Triclinic Cd3Hg3S2Se4 from first principles

Cd3Hg3S2Se4 was built from Cd3SSe2 (Cc) by replacing 50% of the Cd by Hg in an ordered pattern.

How was it computed?
VASP relaxed the cell in r2SCAN, with PBE PAW potentials (S, Se, Cd, Hg), a 450 eV cutoff, Gaussian smearing of 0.02 eV. That geometry also served for the hybrid HSE06 (VASP). A copy was also relaxed with PBEsol (VASP).

Computing times, on virtual CPUs of a shared Intel Xeon server
Method | k-points | One run
r2SCAN (VASP) | 4×4×4 | not given
r2SCAN (GPAW) | 4×4×4 | 20 min on 8 CPUs
PBEsol (VASP) | 4×4×4 | not given
SCAN+rVV10 (VASP) | 4×4×4 | not given
B3PW91 (VASP) | 2×2×2 | not given
HSE06 (VASP) | 2×2×2 | not given
One run is the wall time to compute the 12-atom cell from scratch, at fixed geometry with those k-points, plus any analysis of its bands, orbitals and charges, which differs between methods.

Spin-orbit coupling is left out of the properties listed below, though the crystal holds Hg. The formation energy's elemental references include the S8 molecule.

Where are the atoms?
The crystal is triclinic, P1 (No. 1), with a = 7.440 Å, b = 7.444 Å, c = 7.444 Å, α = 60.0°, β = 70.6°, γ = 80.4°. Its sites are S (0.865, 0.841, 0.962), (0.366, 0.159, 0.801); Se (0.865, 0.170, 0.294), (0.369, 0.833, 0.463), (0.369, 0.503, 0.132), (0.869, 0.494, 0.635); Cd (0.002, 0.156, 0.922), (0.501, 0.843, 0.078), (0.487, 0.166, 0.434); Hg (0.488, 0.486, 0.761), (0.988, 0.514, 0.245), (0.988, 0.835, 0.597).

What does the calculation predict?
Property | Method and value
Band gap (eV) | r2SCAN gives 0.27, HSE06 gives 0.81, PBEsol gives 0.00
Formation energy (eV/atom) | r2SCAN gives −0.493, PBEsol gives −0.382
Volume per atom (Å³) | r2SCAN gives 28.07, PBEsol gives 27.42

The r2SCAN gap is so narrow that the bands may be crossed or inverted. The hybrid B3PW91 in the program VASP disagrees on the band gap, giving 1.11 eV.

What is known of its stability?
At 0 K, the machine-learned potential PET-OMAD-S finds no imaginary vibration at the zone centre.